Relaxed structures: Ge3Si3N8

Biaxial strain was applied to Ge3Si3N8 in the (100) plane. Positive strain is tensile. Indices refer to the conventional cell of the ordered crystal (Pm). On the hexagonal axes of the simpler crystal in which Si and Ge aren't told apart, (100) is of the type {10-10}. The atoms and the rest of the lattice relaxed, so that the only stress is the imposed one.

Ge3Si3N8 (Pm), -1.5% biaxial strain in the (100) plane, relaxed in PBE (VASP):
{"group": "Pm", "cell": {"a": 7.779, "b": 2.969, "c": 7.908, "beta": 119.1}, "sites": [["Ge", "1a", 0.8201, 0, 0.584], ["Ge", "1b", 0.1734, 0.5, 0.409], ["Ge", "1b", 0.2358, 0.5, 0.834], ["N", "1a", 0.017, 0, 0.3194], ["N", "1a", 0.2966, 0, 0.9847], ["N", "1a", 0.6591, 0, 0.3189], ["N", "1a", 0.67, 0, 0.7086], ["N", "1b", 0.3434, 0.5, 0.3059], ["N", "1b", 0.3444, 0.5, 0.6736], ["N", "1b", 0.698, 0.5, 0.0281], ["N", "1b", 0.9724, 0.5, 0.6576], ["Si", "1a", 0.4082, 0, 0.2346], ["Si", "1a", 0.7629, 0, 0.1673], ["Si", "1b", 0.5987, 0.5, 0.7744]]}

Ge3Si3N8 (Pm), -0.75% biaxial strain in the (100) plane, relaxed in PBE (VASP):
{"group": "Pm", "cell": {"a": 7.839, "b": 2.992, "c": 7.887, "beta": 119.41}, "sites": [["Ge", "1a", 0.821, 0, 0.5878], ["Ge", "1b", 0.1727, 0.5, 0.4053], ["Ge", "1b", 0.2364, 0.5, 0.8332], ["N", "1a", 0.017, 0, 0.3179], ["N", "1a", 0.2992, 0, 0.9837], ["N", "1a", 0.6601, 0, 0.3206], ["N", "1a", 0.668, 0, 0.7085], ["N", "1b", 0.3434, 0.5, 0.6718], ["N", "1b", 0.3436, 0.5, 0.3042], ["N", "1b", 0.6973, 0.5, 0.0289], ["N", "1b", 0.9719, 0.5, 0.6615], ["Si", "1a", 0.4099, 0, 0.235], ["Si", "1a", 0.7625, 0, 0.168], ["Si", "1b", 0.5969, 0.5, 0.7736]]}

Ge3Si3N8 (Pm), +0.75% biaxial strain in the (100) plane, relaxed in PBE (VASP):
{"group": "Pm", "cell": {"a": 7.846, "b": 3.037, "c": 7.895, "beta": 119.27}, "sites": [["Ge", "1a", 0.7723, 0, 0.1774], ["Ge", "1b", 0.2267, 0.5, 0.8284], ["Ge", "1b", 0.5945, 0.5, 0.7628], ["N", "1a", 0.0441, 0, 0.3356], ["N", "1a", 0.2976, 0, 0.9829], ["N", "1a", 0.6618, 0, 0.3381], ["N", "1a", 0.6784, 0, 0.6968], ["N", "1b", 0.3269, 0.5, 0.6584], ["N", "1b", 0.3346, 0.5, 0.3039], ["N", "1b", 0.698, 0.5, 0.029], ["N", "1b", 0.9568, 0.5, 0.6555], ["Si", "1a", 0.4071, 0, 0.2378], ["Si", "1a", 0.8226, 0, 0.587], ["Si", "1b", 0.1786, 0.5, 0.4063]]}

Ge3Si3N8 (Pm), +1.5% biaxial strain in the (100) plane, relaxed in PBE (VASP):
{"group": "Pm", "cell": {"a": 7.826, "b": 3.06, "c": 7.876, "beta": 118.6}, "sites": [["Ge", "1a", 0.7752, 0, 0.1767], ["Ge", "1b", 0.2238, 0.5, 0.829], ["Ge", "1b", 0.5935, 0.5, 0.7627], ["N", "1a", 0.0458, 0, 0.3372], ["N", "1a", 0.2957, 0, 0.9829], ["N", "1a", 0.6623, 0, 0.3372], ["N", "1a", 0.6756, 0, 0.6952], ["N", "1b", 0.3262, 0.5, 0.6592], ["N", "1b", 0.336, 0.5, 0.3044], ["N", "1b", 0.702, 0.5, 0.0293], ["N", "1b", 0.955, 0.5, 0.655], ["Si", "1a", 0.4078, 0, 0.2379], ["Si", "1a", 0.8215, 0, 0.5856], ["Si", "1b", 0.1795, 0.5, 0.4078]]}

Ge3Si3N8 (Pm), +1.5% biaxial strain in the (100) plane, other dimensions held, relaxed in PBE (VASP):
{"group": "Pm", "cell": {"a": 7.897, "b": 3.06, "c": 7.946, "beta": 119.21}, "sites": [["Ge", "1a", 0.774, 0, 0.1785], ["Ge", "1b", 0.2252, 0.5, 0.8273], ["Ge", "1b", 0.5945, 0.5, 0.7641], ["N", "1a", 0.0456, 0, 0.3364], ["N", "1a", 0.2971, 0, 0.9818], ["N", "1a", 0.6617, 0, 0.338], ["N", "1a", 0.6771, 0, 0.6969], ["N", "1b", 0.3269, 0.5, 0.6584], ["N", "1b", 0.3346, 0.5, 0.3027], ["N", "1b", 0.7001, 0.5, 0.0303], ["N", "1b", 0.9552, 0.5, 0.6556], ["Si", "1a", 0.407, 0, 0.2365], ["Si", "1a", 0.821, 0, 0.587], ["Si", "1b", 0.18, 0.5, 0.4065]]}
